Relaxed structures: Na2PdAs2

Films of Na2PdAs2 with (100) faces were cut to different thicknesses. Each has the bulk's composition, and bare surfaces. Indices refer to the conventional cell of the ordered crystal (Cmcm). The in-plane lattice was held at the bulk's, and all atoms relaxed.

The (100) surface of Na2PdAs2 (Cmcm), 6.0 Å film, relaxed in PBE (VASP):
20
Lattice="13.5309 0 0 0 5.769 0 0 0 18.4561" pbc="T T F"
Na 2.026 1.442 7.533
Na 8.795 1.442 7.527
Na 4.736 4.327 7.527
Na 11.505 4.327 7.533
As 5.09 1.442 8.001
As 11.856 1.442 8.012
As 1.675 4.327 8.012
As 8.441 4.327 8.001
Pd 0 0 9.234
Pd 6.765 0 9.222
Pd 0 2.884 9.234
Pd 6.765 2.884 9.222
As 5.091 1.442 10.444
As 8.44 4.327 10.444
As 11.856 1.442 10.455
As 1.675 4.327 10.455
Na 2.03 1.442 10.929
Na 8.791 1.442 10.923
Na 4.74 4.327 10.923
Na 11.501 4.327 10.929

The (100) surface of Na2PdAs2 (Cmcm), 9.0 Å film, relaxed in PBE (VASP):
30
Lattice="13.5309 0 0 0 5.769 0 0 0 21.4469" pbc="T T F"
As 5.235 1.442 6.474
As 8.295 4.327 6.474
Na 9.225 1.442 7.259
Na 4.306 4.327 7.259
Pd 6.765 0 7.915
Pd 6.765 2.884 7.915
Na 1.327 1.442 8.136
Na 12.204 4.327 8.136
As 4.972 1.442 8.926
As 8.559 4.327 8.926
As 11.857 1.442 9.464
As 1.674 4.327 9.464
Pd 0 0 10.723
Na 2.799 1.442 10.723
Na 7.711 1.442 10.723
Pd 0 2.884 10.723
Na 5.82 4.327 10.723
Na 10.732 4.327 10.723
As 11.857 1.442 11.983
As 1.674 4.327 11.983
As 4.972 1.442 12.521
As 8.559 4.327 12.521
Na 1.327 1.442 13.311
Na 12.204 4.327 13.311
Pd 6.765 0 13.532
Pd 6.765 2.884 13.532
Na 9.225 1.442 14.188
Na 4.306 4.327 14.188
As 5.235 1.442 14.973
As 8.295 4.327 14.973

The (100) surface of Na2PdAs2 (Cmcm), 12.0 Å film, relaxed in PBE (VASP):
40
Lattice="13.5309 0 0 0 5.769 0 0 0 24.4377" pbc="T T F"
As 5.141 1.442 6.815
As 8.39 4.327 6.815
Na 9.2 1.442 7.341
Na 4.331 4.327 7.341
Na 1.806 1.442 8.032
Na 11.725 4.327 8.032
Pd 6.765 0 8.124
Pd 6.765 2.884 8.124
As 11.909 1.442 8.981
As 1.622 4.327 8.981
As 5.02 1.442 9.269
As 8.511 4.327 9.269
Pd 0 0 10.285
Pd 0 2.884 10.285
Na 7.754 1.442 10.66
Na 5.777 4.327 10.66
Na 2.716 1.442 11.023
Na 10.815 4.327 11.023
As 11.811 1.442 11.441
As 1.72 4.327 11.441
As 5.045 1.442 12.996
As 8.486 4.327 12.996
Na 9.482 1.442 13.415
Na 4.049 4.327 13.415
Na 0.989 1.442 13.777
Na 12.542 4.327 13.777
Pd 6.765 0 14.153
Pd 6.765 2.884 14.153
As 11.785 1.442 15.168
As 1.746 4.327 15.168
As 5.143 1.442 15.457
As 8.388 4.327 15.457
Pd 0 0 16.314
Pd 0 2.884 16.314
Na 8.571 1.442 16.406
Na 4.96 4.327 16.406
Na 2.435 1.442 17.096
Na 11.096 4.327 17.096
As 11.906 1.442 17.623
As 1.625 4.327 17.623
